Relaxed structures: Mg6RhAg

Films of Mg6RhAg with (100) faces were cut to different thicknesses. Each has the bulk's composition, and bare surfaces. Indices refer to the conventional cell of the ordered crystal (I4/mmm). On the tetragonal axes of the simpler crystal in which Rh and Ag aren't told apart, (100) is of the type {110}. The in-plane lattice was held at the bulk's, and all atoms relaxed.

Mg6RhAg (I4/mmm), relaxed in PBEsol:
{"group": "I4/mmm", "cell": {"a": 4.56, "c": 14.636}, "sites": [["Ag", "2b", 0, 0, 0.5], ["Mg", "4e", 0, 0, 0.2435], ["Mg", "8g", 0, 0.5, 0.104], ["Rh", "2a", 0, 0, 0]]}

The (100) surface of Mg6RhAg (I4/mmm), 4.6 Å film, relaxed in r2SCAN:
16
Lattice="14.5407 0 0 0 4.5923 0 0 0 15.2801" pbc="T T F"
Mg 1.655 0 6.322
Mg 12.885 0 6.322
Ag 0 2.296 6.409
Mg 5.822 0 6.544
Mg 8.719 0 6.544
Mg 3.858 2.296 6.543
Mg 10.683 2.296 6.543
Rh 7.27 2.296 6.998
Rh 0 0 8.282
Mg 3.413 0 8.737
Mg 11.128 0 8.737
Mg 1.448 2.296 8.736
Mg 13.092 2.296 8.736
Ag 7.27 0 8.871
Mg 5.615 2.296 8.958
Mg 8.926 2.296 8.958

The (100) surface of Mg6RhAg (I4/mmm), 4.6 Å film, relaxed in PBEsol:
16
Lattice="14.6359 0 0 0 4.5601 0 0 0 15.2801" pbc="T T F"
Mg 1.673 0 6.297
Mg 12.963 0 6.297
Ag 0 2.28 6.43
Mg 5.872 0 6.534
Mg 8.764 0 6.534
Mg 3.889 2.28 6.544
Mg 10.747 2.28 6.544
Rh 7.318 2.28 7.041
Rh 0 0 8.239
Mg 3.429 0 8.736
Mg 11.207 0 8.736
Mg 1.446 2.28 8.746
Mg 13.19 2.28 8.746
Ag 7.318 0 8.85
Mg 5.645 2.28 8.983
Mg 8.991 2.28 8.983

The (100) surface of Mg6RhAg (I4/mmm), 6.8 Å film, relaxed in r2SCAN:
24
Lattice="14.5407 0 0 0 4.5923 0 0 0 17.5601" pbc="T T F"
Mg 5.836 0 6.332
Mg 8.705 0 6.332
Mg 3.832 2.296 6.454
Mg 10.709 2.296 6.454
Mg 1.595 0 6.578
Mg 12.945 0 6.578
Ag 0 2.296 6.609
Rh 7.27 2.296 6.679
Rh 0 0 8.78
Mg 3.67 0 8.78
Ag 7.27 0 8.78
Mg 10.871 0 8.78
Mg 1.609 2.296 8.78
Mg 5.755 2.296 8.78
Mg 8.786 2.296 8.78
Mg 12.932 2.296 8.78
Rh 7.27 2.296 10.881
Mg 1.595 0 10.982
Mg 12.945 0 10.982
Ag 0 2.296 10.951
Mg 3.832 2.296 11.106
Mg 10.709 2.296 11.106
Mg 5.836 0 11.229
Mg 8.705 0 11.229

The (100) surface of Mg6RhAg (I4/mmm), 6.8 Å film, relaxed in PBEsol:
24
Lattice="14.6359 0 0 0 4.5601 0 0 0 17.5601" pbc="T T F"
Mg 5.884 0 6.34
Mg 8.752 0 6.34
Mg 3.849 2.28 6.452
Mg 10.787 2.28 6.452
Mg 1.597 0 6.575
Mg 13.039 0 6.575
Ag 0 2.28 6.647
Rh 7.318 2.28 6.715
Rh 0 0 8.78
Mg 3.687 0 8.78
Ag 7.318 0 8.78
Mg 10.949 0 8.78
Mg 1.627 2.28 8.78
Mg 5.774 2.28 8.78
Mg 8.862 2.28 8.78
Mg 13.009 2.28 8.78
Rh 7.318 2.28 10.845
Ag 0 2.28 10.914
Mg 1.597 0 10.985
Mg 13.039 0 10.985
Mg 3.849 2.28 11.108
Mg 10.787 2.28 11.108
Mg 5.884 0 11.22
Mg 8.752 0 11.22

The (100) surface of Mg6RhAg (I4/mmm), 9.1 Å film, relaxed in r2SCAN:
32
Lattice="14.5407 0 0 0 4.5923 0 0 0 19.8402" pbc="T T F"
Mg 5.847 0 6.396
Mg 8.694 0 6.396
Mg 1.587 0 6.482
Mg 12.954 0 6.482
Ag 0 2.296 6.471
Mg 3.874 2.296 6.45
Mg 10.667 2.296 6.45
Rh 7.27 2.296 6.777
Rh 0 0 8.702
Mg 3.605 0 8.743
Mg 10.935 0 8.743
Mg 1.539 2.296 8.692
Mg 13.002 2.296 8.692
Ag 7.27 0 8.841
Mg 5.754 2.296 8.884
Mg 8.787 2.296 8.884
Mg 1.516 0 10.957
Mg 13.025 0 10.957
Ag 0 2.296 10.999
Mg 5.731 0 11.148
Mg 8.809 0 11.148
Mg 3.665 2.296 11.097
Rh 7.27 2.296 11.139
Mg 10.876 2.296 11.097
Rh 0 0 13.063
Mg 3.397 0 13.39
Ag 7.27 0 13.369
Mg 11.144 0 13.39
Mg 1.423 2.296 13.444
Mg 5.683 2.296 13.359
Mg 8.858 2.296 13.359
Mg 13.118 2.296 13.444

The (100) surface of Mg6RhAg (I4/mmm), 9.1 Å film, relaxed in PBEsol:
32
Lattice="14.6359 0 0 0 4.5601 0 0 0 19.8402" pbc="T T F"
Mg 5.899 0 6.392
Mg 8.737 0 6.392
Mg 1.589 0 6.493
Mg 13.046 0 6.493
Ag 0 2.28 6.529
Mg 3.906 2.28 6.46
Mg 10.73 2.28 6.46
Rh 7.318 2.28 6.814
Rh 0 0 8.703
Mg 3.636 0 8.743
Mg 11 0 8.743
Mg 1.552 2.28 8.719
Mg 13.084 2.28 8.719
Ag 7.318 0 8.832
Mg 5.788 2.28 8.9
Mg 8.848 2.28 8.9
Mg 1.53 0 10.94
Mg 13.106 0 10.94
Ag 0 2.28 11.008
Mg 5.766 0 11.121
Mg 8.87 0 11.121
Mg 3.682 2.28 11.097
Rh 7.318 2.28 11.137
Mg 10.953 2.28 11.097
Rh 0 0 13.026
Ag 7.318 0 13.311
Mg 5.729 2.28 13.347
Mg 8.907 2.28 13.347
Mg 3.412 0 13.381
Mg 11.224 0 13.381
Mg 1.419 2.28 13.448
Mg 13.217 2.28 13.448

The (100) surface of Mg6RhAg (I4/mmm), 11.4 Å film, relaxed in r2SCAN:
40
Lattice="14.5407 0 0 0 4.5923 0 0 0 22.1203" pbc="T T F"
Mg 5.82 0 6.335
Mg 8.721 0 6.335
Mg 3.801 2.296 6.447
Mg 10.739 2.296 6.447
Mg 1.574 0 6.534
Mg 12.967 0 6.534
Ag 0 2.296 6.535
Rh 7.27 2.296 6.703
Mg 3.58 0 8.743
Ag 7.27 0 8.742
Mg 10.961 0 8.743
Rh 0 0 8.795
Mg 1.538 2.296 8.754
Mg 5.745 2.296 8.803
Mg 8.796 2.296 8.803
Mg 13.002 2.296 8.754
Mg 1.524 0 11.06
Mg 5.765 0 11.06
Mg 8.775 0 11.06
Mg 13.016 0 11.06
Ag 0 2.296 11.06
Mg 3.724 2.296 11.06
Rh 7.27 2.296 11.06
Mg 10.816 2.296 11.06
Rh 0 0 13.325
Mg 5.745 2.296 13.317
Mg 8.796 2.296 13.317
Mg 3.58 0 13.378
Ag 7.27 0 13.379
Mg 10.961 0 13.378
Mg 1.538 2.296 13.366
Mg 13.002 2.296 13.366
Rh 7.27 2.296 15.417
Mg 1.574 0 15.586
Mg 12.967 0 15.586
Ag 0 2.296 15.585
Mg 3.801 2.296 15.673
Mg 10.739 2.296 15.673
Mg 5.82 0 15.785
Mg 8.721 0 15.785

The (100) surface of Mg6RhAg (I4/mmm), 11.4 Å film, relaxed in PBEsol:
40
Lattice="14.6359 0 0 0 4.5601 0 0 0 22.1203" pbc="T T F"
Mg 5.87 0 6.354
Mg 8.766 0 6.354
Mg 3.828 2.28 6.467
Mg 10.808 2.28 6.467
Mg 1.58 0 6.555
Mg 13.056 0 6.555
Ag 0 2.28 6.59
Rh 7.318 2.28 6.751
Rh 0 0 8.807
Mg 3.607 0 8.757
Ag 7.318 0 8.755
Mg 11.029 0 8.757
Mg 1.548 2.28 8.781
Mg 5.779 2.28 8.827
Mg 8.857 2.28 8.827
Mg 13.088 2.28 8.781
Mg 1.532 0 11.06
Mg 5.805 0 11.06
Mg 8.831 0 11.06
Mg 13.104 0 11.06
Ag 0 2.28 11.06
Mg 3.741 2.28 11.06
Rh 7.318 2.28 11.06
Mg 10.895 2.28 11.06
Rh 0 0 13.313
Mg 1.548 2.28 13.34
Mg 5.779 2.28 13.293
Mg 8.857 2.28 13.293
Mg 13.088 2.28 13.34
Mg 3.607 0 13.364
Ag 7.318 0 13.365
Mg 11.029 0 13.364
Rh 7.318 2.28 15.37
Ag 0 2.28 15.53
Mg 1.58 0 15.565
Mg 13.056 0 15.565
Mg 3.828 2.28 15.653
Mg 10.808 2.28 15.653
Mg 5.87 0 15.767
Mg 8.766 0 15.767
